Relaxed structures: Ge3N4

The amount of C in Ge3N4 was varied, by putting it in place of one N atom in cells of 28 and 14 atoms. In each cell the atoms and the lattice relaxed.

C substituting for N in Ge3N4 (I-43d), 6.25% C, spin-polarized, relaxed in PBE (VASP):
{"group": "R3", "cell": {"a": 9.8, "c": 11.834}, "sites": [["C", "3a", 0, 0, 0.7787], ["Ge", "9b", 0.1622, 0.4543, 0.4578], ["Ge", "9b", 0.1655, 0.7075, 0.7072], ["Ge", "9b", 0.1663, 0.7096, 0.2096], ["Ge", "9b", 0.1684, 0.4596, 0.958], ["N", "3a", 0, 0, 0.0203], ["N", "3a", 0, 0, 0.2794], ["N", "3a", 0, 0, 0.5365], ["N", "9b", 0.1458, 0.3472, 0.3239], ["N", "9b", 0.1475, 0.7993, 0.5747], ["N", "9b", 0.1481, 0.7959, 0.0739], ["N", "9b", 0.1494, 0.3559, 0.8234]]}

C substituting for N in Ge3N4 (I-43d), 12.5% C, spin-polarized, relaxed in PBE (VASP):
{"group": "R3", "cell": {"a": 9.883, "c": 5.878}, "sites": [["C", "3a", 0, 0, 0.0621], ["Ge", "9b", 0.0417, 0.831, 0.0822], ["Ge", "9b", 0.0423, 0.2105, 0.5837], ["N", "3a", 0, 0, 0.5561], ["N", "9b", 0.0154, 0.48, 0.9818], ["N", "9b", 0.0184, 0.5386, 0.4795]]}
